Relaxed structures: GdCu2O4

One point defect at a time was put into GdCu2O4: Gd-on-Cu antisite; Gd vacancy; H interstitial. The perfect cell has 28 atoms. Its lattice was held, and the atoms relaxed.

A neutral Gd-on-Cu antisite in GdCu2O4 (I41/a), 28-atom cell, spin-polarized, relaxed in PBEsol:
28
Lattice="0.0284 -4.7875 4.0032 0.0284 4.7875 4.0032 -8.0065 0 0.0569" pbc="T T T"
Gd -4.892 -1.236 1.128
O -7.144 -0.746 1.821
Cu -2.026 -0.009 1.98
Cu -4.044 2.385 2.075
O -4.721 0.692 2.473
O -1.606 -1.685 2.708
O -5.613 3.138 2.908
Gd -6.99 1.179 3.084
O -0.517 2.92 3.135
O -4.404 -1.712 3.347
O -1.345 0.64 3.55
O -5.341 -4.066 3.692
Cu -3.968 -0.005 4.033
Cu -2.01 2.327 3.986
Cu -5.987 -2.323 4.103
O -2.623 4.071 4.385
O -6.693 -0.657 4.505
O -3.55 1.683 4.787
O -7.546 -2.942 4.91
Gd -1.057 -1.21 4.96
O -2.456 -3.114 5.259
O -6.375 1.716 5.315
O -3.326 -0.71 5.648
Cu -5.722 0.04 5.92
Cu 0.017 2.407 5.969
O -0.869 0.751 6.214
Gd -2.976 1.184 7.03
Gd -7.543 -0.033 7.824

A neutral Gd-on-Cu antisite in GdCu2O4 (I41/a), 28-atom cell, spin-polarized, relaxed in r2SCAN:
28
Lattice="0.0286 -4.8023 4.0239 0.0286 4.8023 4.0239 -8.0477 0 0.0572" pbc="T T T"
Gd -4.92 -1.228 1.135
O -7.189 -0.746 1.848
Cu -2.034 -0.015 1.984
Cu -4.064 2.396 2.079
O -4.743 0.694 2.496
O -1.611 -1.688 2.705
O -5.669 3.172 2.917
Gd -7.022 1.185 3.104
O -0.534 2.915 3.158
O -4.42 -1.708 3.373
O -1.376 0.635 3.561
O -5.372 -4.067 3.711
Cu -2.029 2.325 3.998
Cu -6.006 -2.32 4.126
Cu -3.995 -0.002 4.059
O -2.626 4.073 4.409
O -6.7 -0.653 4.537
O -3.573 1.692 4.792
O -7.565 -2.944 4.921
Gd -1.066 -1.223 4.98
O -2.451 -3.142 5.274
O -6.383 1.722 5.347
O -3.341 -0.702 5.668
Cu -5.786 0.048 5.978
Cu 0.024 2.4 6.008
O -0.861 0.743 6.242
Gd -2.984 1.187 7.056
Gd -7.605 -0.05 7.887

A neutral Gd vacancy in GdCu2O4 (I41/a), 28-atom cell, spin-polarized, relaxed in PBEsol:
{"group": "C2", "cell": {"a": 8.007, "b": 9.575, "c": 8.007, "beta": 90.0}, "sites": [["Cu", "4c", 0.1143, 0.6228, 0.8666], ["Cu", "4c", 0.1244, 0.3771, 0.6146], ["Cu", "4c", 0.1267, 0.1281, 0.3754], ["Cu", "4c", 0.1355, 0.8709, 0.1278], ["Gd", "2b", 0, 0.7502, 0.5], ["Gd", "4c", 0.2409, 0.0009, 0.7658], ["O", "4c", 0.0287, 0.4539, 0.7988], ["O", "4c", 0.0433, 0.9503, 0.3209], ["O", "4c", 0.0747, 0.1987, 0.6888], ["O", "4c", 0.0781, 0.6991, 0.2206], ["O", "4c", 0.1814, 0.5526, 0.5307], ["O", "4c", 0.1901, 0.7991, 0.9248], ["O", "4c", 0.1985, 0.0427, 0.0465], ["O", "4c", 0.2207, 0.3037, 0.4229]]}

A neutral Gd vacancy in GdCu2O4 (I41/a), 28-atom cell, spin-polarized, relaxed in r2SCAN:
{"group": "C2", "cell": {"a": 8.048, "b": 9.605, "c": 8.048, "beta": 90.0}, "sites": [["Cu", "4c", 0.1143, 0.6277, 0.6334], ["Cu", "4c", 0.1246, 0.8725, 0.8853], ["Cu", "4c", 0.1268, 0.1213, 0.1252], ["Cu", "4c", 0.1358, 0.3796, 0.3724], ["Gd", "2a", 0, 0.4996, 0], ["Gd", "4c", 0.2408, 0.249, 0.7347], ["O", "4c", 0.0296, 0.7957, 0.7016], ["O", "4c", 0.0449, 0.2995, 0.1801], ["O", "4c", 0.0747, 0.0508, 0.8133], ["O", "4c", 0.0773, 0.5508, 0.2808], ["O", "4c", 0.1812, 0.6972, 0.9674], ["O", "4c", 0.1885, 0.4518, 0.5746], ["O", "4c", 0.1998, 0.2086, 0.4528], ["O", "4c", 0.22, 0.9458, 0.0765]]}

A neutral H interstitial in GdCu2O4 (I41/a), 28-atom cell, spin-polarized, relaxed in PBEsol:
29
Lattice="0.0284 -4.7875 4.0032 0.0284 4.7875 4.0032 -8.0065 0 0.0569" pbc="T T T"
O -7.232 -0.784 1.527
Cu -1.962 -0.055 1.984
Cu -3.948 2.318 1.996
O -4.653 0.609 2.403
O -1.549 -1.729 2.734
O -5.531 3.014 2.732
Gd -6.878 1.032 2.938
O -4.385 -1.77 3.256
O -0.298 3.031 3.294
O -1.176 0.632 3.518
O -5.26 -4.152 3.584
Cu 0.012 -4.683 3.973
Cu -5.943 -2.443 4.011
Cu -3.95 -0.088 3.998
Cu -1.977 2.3 4
H -7.709 2.933 4.152
O -6.657 -0.758 4.418
O -2.677 4.022 4.432
O -3.551 1.595 4.738
O -7.515 -3.055 4.795
Gd -0.952 -1.212 4.944
Gd -4.923 3.496 4.98
O -6.406 1.621 5.241
O -2.332 -3.147 5.264
O -3.208 -0.779 5.573
Cu -5.939 -0.066 5.999
Cu -7.948 2.321 6.086
O -0.75 0.653 6.365
Gd -2.953 1.129 7.006

A neutral H interstitial in GdCu2O4 (I41/a), 28-atom cell, spin-polarized, relaxed in r2SCAN:
29
Lattice="0.0286 -4.8023 4.0239 0.0286 4.8023 4.0239 -8.0477 0 0.0572" pbc="T T T"
O -7.255 -0.776 1.555
Cu -1.97 -0.054 1.991
Cu -3.965 2.326 2.011
O -4.664 0.608 2.426
O -1.575 -1.727 2.731
O -5.559 3.029 2.745
Gd -6.904 1.032 2.949
O -4.413 -1.774 3.294
O -0.296 3.052 3.311
O -1.188 0.633 3.527
O -5.297 -4.155 3.603
Cu 0.011 -4.711 4
Cu -5.977 -2.45 4.033
Cu -3.971 -0.089 4.026
Cu -1.993 2.306 4.023
H -7.74 2.905 4.125
O -6.675 -0.763 4.444
O -2.687 4.043 4.459
O -7.556 -3.065 4.801
O -3.578 1.597 4.764
Gd -0.952 -1.214 4.964
Gd -4.954 3.506 5.008
O -2.334 -3.163 5.308
O -6.454 1.62 5.273
O -3.222 -0.782 5.6
Cu -5.975 -0.063 6.034
Cu -8.002 2.338 6.106
O -0.743 0.66 6.41
Gd -2.97 1.132 7.039
